Relaxed structures: Mn3FeTe4

Films of Mn3FeTe4 with (10-10) faces were cut to different thicknesses. Each has the bulk's composition, and bare surfaces. Indices refer to the conventional cell of the ordered crystal (P-3m1). The in-plane lattice was held at the bulk's, and all atoms relaxed.

The (10-10) surface of Mn3FeTe4 (P-3m1), 3.5 Å film, spin-polarized, relaxed in PBEsol (VASP):
8
Lattice="4.0981 0 0 0 10.8698 0 0 0 15.3613" pbc="T T F"
Te 0 9.813 6.414
Te 0 3.954 6.613
Mn 2.049 8.337 7.575
Fe 2.049 0 7.681
Mn 2.049 5.435 7.681
Mn 2.049 2.533 7.786
Te 0 6.916 8.749
Te 0 1.056 8.947

The (10-10) surface of Mn3FeTe4 (P-3m1), 7.1 Å film, spin-polarized, relaxed in PBEsol (VASP):
16
Lattice="4.0981 0 0 0 10.8698 0 0 0 18.9033" pbc="T T F"
Te 0 3.92 6.457
Te 0 9.805 6.479
Mn 2.049 5.288 7.721
Mn 2.049 8.408 7.714
Mn 2.049 2.641 7.776
Fe 2.049 10.848 7.765
Te 0 6.849 8.707
Te 0 1.152 8.812
Te 2.049 9.718 10.091
Te 2.049 4.021 10.196
Fe 0 0.022 11.138
Mn 0 8.229 11.128
Mn 0 2.461 11.189
Mn 0 5.582 11.183
Te 2.049 1.065 12.425
Te 2.049 6.95 12.446

The (10-10) surface of Mn3FeTe4 (P-3m1), 10.6 Å film, spin-polarized, relaxed in PBEsol (VASP):
24
Lattice="4.0981 0 0 0 10.8698 0 0 0 22.4453" pbc="T T F"
Te 0 4.013 6.402
Te 0 9.825 6.507
Mn 2.049 2.636 7.673
Mn 2.049 5.332 7.688
Mn 2.049 8.386 7.701
Fe 2.049 10.836 7.814
Te 0 6.842 8.782
Te 0 1.189 8.862
Te 2.049 4.002 10.1
Te 2.049 9.706 10.091
Fe 0 0 11.223
Mn 0 5.435 11.223
Mn 0 8.256 11.193
Mn 0 2.614 11.252
Te 2.049 6.867 12.346
Te 2.049 1.164 12.355
Te 0 9.681 13.583
Te 0 4.028 13.663
Fe 2.049 0.034 14.631
Mn 2.049 2.484 14.745
Mn 2.049 5.537 14.758
Mn 2.049 8.234 14.772
Te 0 1.045 15.938
Te 0 6.857 16.043
